Computed properties of W4Ti (I4/m)

W4Ti was built from W4Mo (I4/m; itself made from W by substitution) by replacing Mo by Ti.

PBE: plane-wave DFT (VASP), gave the structure
PET-OMAD-S: machine-learned potential, relaxed for itself

Computing times, on virtual CPUs of a shared server
Method | k-points | One run
PBE (VASP) | 12×12×12 | 4.3 min on 1 CPU
PET-OMAD-S | n/a | under 1 s on 1 CPU
One run is the wall time to compute the 5-atom cell from scratch, at fixed geometry with those k-points, plus any analysis of its bands, orbitals and charges, which differs between methods.

The plasma energy is the unscreened one, from the bands' slopes on the Fermi surface, which was sampled on a fine grid of its own, and not on the k-mesh. It is not the plasmon's energy, which is shifted by transitions between bands. Among metals that have been measured, Drude fits to optical data mostly come within 10% of such values for simple and noble metals. They are up to about 40% lower for transition metals and their compounds, and lower still for strongly correlated ones. The mean over directions is a root mean square. Spin-orbit coupling can matter with W: in tests on metals with 5d elements, it lowered the plasma energy by 5% typically and 17% at most. The product ρλ of resistivity and mean free path follows from the Fermi surface alone, which was sampled on a fine grid of its own, and not on the k-mesh. It assumes one mean free path λ for all electrons, and gives neither ρ nor λ by itself. The smaller it is, the less resistivity a thin film's or wire's surfaces add. As a guide to real films it is rough: among metals that have been measured, fits to resistivity against thickness match it for some, and are larger for most, at times tenfold. The mean over directions is a harmonic one. Spin-orbit coupling can matter with W: in tests on W and Pt, it raised ρλ by 10 to 25%.

Tetragonal, I4/m (No. 87), with a = 7.119 Å, c = 3.170 Å
Ti 2a (0, 0, 0)
W 8h (0.397, 0.198, 0)

At 0 K, PET-OMAD-S finds no imaginary vibration in a supercell of 40 atoms.

Property | PBE | PET-OMAD-S
Formation energy (eV/atom) | −0.075 | −0.072
Volume per atom (Å³) | 16.06 | 15.62
Drude plasma energy (mean over directions), in eV | 5.84 | n/a
Resistivity times mean free path, ρλ (mean over directions), in 10⁻¹⁶ Ω m² | 9.28 | n/a

It has no band gap in PBE, and the states at the Fermi level are mainly W d and Ti d.